Relaxed structures: GeBiSb3Te7

Biaxial strain was applied to GeBiSb3Te7 in the (0001) plane. Positive strain is tensile. The atoms and the rest of the lattice relaxed, so that the only stress is the imposed one.

GeBiSb3Te7 (P3m1), +0.5% biaxial strain in the (0001) plane, relaxed in rev-vdW-DF2 (VASP):
{"group": "P3m1", "cell": {"a": 4.347, "c": 23.605}, "sites": [["Bi", "1c", "2/3", "1/3", 0.9157], ["Ge", "1a", 0, 0, 0.4992], ["Sb", "1b", "1/3", "2/3", 0.0872], ["Sb", "1b", "1/3", "2/3", 0.3443], ["Sb", "1c", "2/3", "1/3", 0.6541], ["Te", "1a", 0, 0, 0.0037], ["Te", "1a", 0, 0, 0.2721], ["Te", "1a", 0, 0, 0.7262], ["Te", "1b", "1/3", "2/3", 0.5699], ["Te", "1b", "1/3", "2/3", 0.8401], ["Te", "1c", "2/3", "1/3", 0.1593], ["Te", "1c", "2/3", "1/3", 0.4283]]}

GeBiSb3Te7 (P3m1), +1% biaxial strain in the (0001) plane, relaxed in rev-vdW-DF2 (VASP):
{"group": "P3m1", "cell": {"a": 4.368, "c": 23.479}, "sites": [["Bi", "1c", "2/3", "1/3", 0.9157], ["Ge", "1a", 0, 0, 0.4991], ["Sb", "1b", "1/3", "2/3", 0.0873], ["Sb", "1b", "1/3", "2/3", 0.3441], ["Sb", "1c", "2/3", "1/3", 0.6543], ["Te", "1a", 0, 0, 0.0038], ["Te", "1a", 0, 0, 0.2719], ["Te", "1a", 0, 0, 0.7264], ["Te", "1b", "1/3", "2/3", 0.5699], ["Te", "1b", "1/3", "2/3", 0.8401], ["Te", "1c", "2/3", "1/3", 0.1595], ["Te", "1c", "2/3", "1/3", 0.4281]]}

GeBiSb3Te7 (P3m1), +1.5% biaxial strain in the (0001) plane, relaxed in rev-vdW-DF2 (VASP):
{"group": "P3m1", "cell": {"a": 4.39, "c": 23.352}, "sites": [["Bi", "1c", "2/3", "1/3", 0.9156], ["Ge", "1a", 0, 0, 0.4991], ["Sb", "1b", "1/3", "2/3", 0.0874], ["Sb", "1b", "1/3", "2/3", 0.3439], ["Sb", "1c", "2/3", "1/3", 0.6544], ["Te", "1a", 0, 0, 0.0037], ["Te", "1a", 0, 0, 0.2717], ["Te", "1a", 0, 0, 0.7265], ["Te", "1b", "1/3", "2/3", 0.57], ["Te", "1b", "1/3", "2/3", 0.84], ["Te", "1c", "2/3", "1/3", 0.1595], ["Te", "1c", "2/3", "1/3", 0.4281]]}

GeBiSb3Te7 (P3m1), +1.5% biaxial strain in the (0001) plane, other dimensions held, relaxed in rev-vdW-DF2 (VASP):
{"group": "P3m1", "cell": {"a": 4.39, "c": 23.734}, "sites": [["Bi", "1c", "2/3", "1/3", 0.9164], ["Ge", "1a", 0, 0, 0.4991], ["Sb", "1b", "1/3", "2/3", 0.0867], ["Sb", "1b", "1/3", "2/3", 0.3449], ["Sb", "1c", "2/3", "1/3", 0.6533], ["Te", "1a", 0, 0, 0.0038], ["Te", "1a", 0, 0, 0.2737], ["Te", "1a", 0, 0, 0.7244], ["Te", "1b", "1/3", "2/3", 0.5695], ["Te", "1b", "1/3", "2/3", 0.8418], ["Te", "1c", "2/3", "1/3", 0.1579], ["Te", "1c", "2/3", "1/3", 0.4285]]}
